Relaxed structures: NpAsTe

The amount of Sb in NpAsTe was varied, by putting it in place of one Te atom in cells of 24 and 12 atoms. In each cell the atoms and the lattice relaxed.

Sb substituting for Te in NpAsTe (P4/nmm), 12.5% Sb, spin-polarized, relaxed in PBEsol:
{"group": "I4mm", "cell": {"a": 8.12, "c": 17.26}, "sites": [["As", "8d", 0, 0.2475, 0.0001], ["As", "8d", 0, 0.2477, 0.4995], ["Np", "2a", 0, 0, 0.127], ["Np", "2a", 0, 0, 0.6263], ["Np", "4b", 0, 0.5, 0.1247], ["Np", "8c", 0.2499, 0.2499, 0.374], ["Sb", "2a", 0, 0, 0.3178], ["Te", "2a", 0, 0, 0.8147], ["Te", "4b", 0, 0.5, 0.3147], ["Te", "8c", 0.2494, 0.2494, 0.1853]]}

Sb substituting for Te in NpAsTe (P4/nmm), 12.5% Sb, spin-polarized, relaxed in LDA:
{"group": "I4mm", "cell": {"a": 8.092, "c": 16.95}, "sites": [["As", "8d", 0, 0.247, 0.4995], ["As", "8d", 0, 0.2474, 0], ["Np", "2a", 0, 0, 0.1275], ["Np", "2a", 0, 0, 0.627], ["Np", "4b", 0, 0.5, 0.1246], ["Np", "8c", 0.2498, 0.2498, 0.3737], ["Sb", "2a", 0, 0, 0.3184], ["Te", "2a", 0, 0, 0.8159], ["Te", "4b", 0, 0.5, 0.3155], ["Te", "8c", 0.2494, 0.2494, 0.1844]]}

Sb substituting for Te in NpAsTe (P4/nmm), 25% Sb, spin-polarized, relaxed in PBEsol:
12
Lattice="-4.0715 4.0715 0 -4.0715 -4.0715 0 4.0715 0 8.5364" pbc="T T T"
Np -2.036 0 2.135
Np -6.107 0 2.165
Te -4.071 -2.036 3.153
Te -4.071 2.036 3.153
Te -2.036 0 5.378
Sb 2.036 0 5.438
Np 0 -2.036 6.376
Np 0 2.036 6.376
As -2.036 -2.034 8.529
As -4.07 0 8.529
As -0.002 0 8.529
As -2.036 2.034 8.529

Sb substituting for Te in NpAsTe (P4/nmm), 25% Sb, spin-polarized, relaxed in LDA:
12
Lattice="-4.0533 4.0533 0 -4.0533 -4.0533 0 4.0533 0 8.3974" pbc="T T T"
Np -6.08 0 2.133
Np -2.027 0 2.108
Te -4.053 -2.027 3.089
Te -4.053 2.027 3.089
Te -2.027 0 5.307
Sb 2.027 0 5.357
Np 0 -2.027 6.268
Np 0 2.027 6.268
As -2.027 -2.027 8.39
As -4.053 0 8.39
As 0 0 8.39
As -2.027 2.027 8.39
